Trigonal HgSbAs from first principles

This crystal was derived from HgSbAs (R3m) by relaxing it anew from a structure of space group P3m1.

Method
rev-vdW-DF2: plane-wave DFT (VASP), gave the structure
HSE06+D3(BJ): hybrid DFT (VASP), at the rev-vdW-DF2 geometry
r2SCAN+D3(BJ): meta-GGA DFT (VASP), relaxed for itself
HSE12s: hybrid DFT (VASP), at the rev-vdW-DF2 geometry

Computing times, on virtual CPUs of a shared Intel Xeon server
Method | k-points | One run
rev-vdW-DF2 (VASP) | 11×11×7 | 79 s on 1 CPU
TM (VASP) | 11×11×7 | 81 s on 1 CPU
r2SCAN+D3(BJ) (VASP) | 11×11×7 | 92 s on 1 CPU
HSE12s (VASP) | 10×10×6 | 7.7 min on 8 CPUs
HSE06+D3(BJ) (VASP) | 10×10×6 | 7.1 min on 8 CPUs
RPA@r2SCAN (VASP) | n/a | 43 min on 16 CPUs
One run is the wall time to compute the 3-atom cell from scratch, at fixed geometry with those k-points, plus any analysis of its bands, orbitals and charges, which differs between methods. HSE12s (VASP) takes its exact exchange from every second k-point along each axis. HSE06+D3(BJ) (VASP) takes its exact exchange from every second k-point along each axis. The RPA's time for a cell covers about twenty starts of its program, on the primitive cell and several k-meshes, which count as one run.

The Fermi velocity is from interpolated bands, which at times puts it 10 to 20% too low. HSE06+D3(BJ) tends to make a metal's bands too wide and its moments too large, so a GGA is often nearer to measurement. HSE12s tends to make a metal's bands too wide and its moments too large, so a GGA is often nearer to measurement. HSE12s is a refit of the screened hybrid HSE06, with more exact exchange of half the range. The density of states is a broadened average over interpolated bands, and can be 20% or more from the value at the Fermi level itself.

Structure
The crystal is trigonal (P3m1). Its primitive cell in extended XYZ format, in Å:
3
Lattice="4.0026 0 0 -2.0013 3.4664 0 0 0 5.7461" pbc="T T T"
As 2.001 1.155 3.729
Sb 0 2.311 2.21
Hg 0 0 5.742

Stability
In rev-vdW-DF2 it is unstable against its elements. The RPA's numerical error is about 5 meV per atom in a crystal with a clear gap and 15 in one without, or at times three times that, so it doesn't resolve smaller differences. In RPA@r2SCAN (VASP), at the rev-vdW-DF2 geometry and so with some strain energy, this crystal's formation energy from the elements is 0.085 eV/atom, and another structure, of space group R3m, lies 18 meV/atom lower.

Properties
Property | rev-vdW-DF2 | HSE06+D3(BJ) | r2SCAN+D3(BJ) | HSE12s
Formation energy (eV/atom) | 0.047 | n/a | 0.052 | n/a
Volume per atom (Å³) | 26.57 | n/a | 25.74 | n/a
Density of states at E_F (states/eV per atom) | 0.29 | 0.24 | 0.28 | 0.25
Mean Fermi velocity (10⁵ m/s) | 8.4 | 9.6 | 8.9 | 9.3

It has no band gap in rev-vdW-DF2. It has none in HSE12s or HSE06+D3(BJ) either.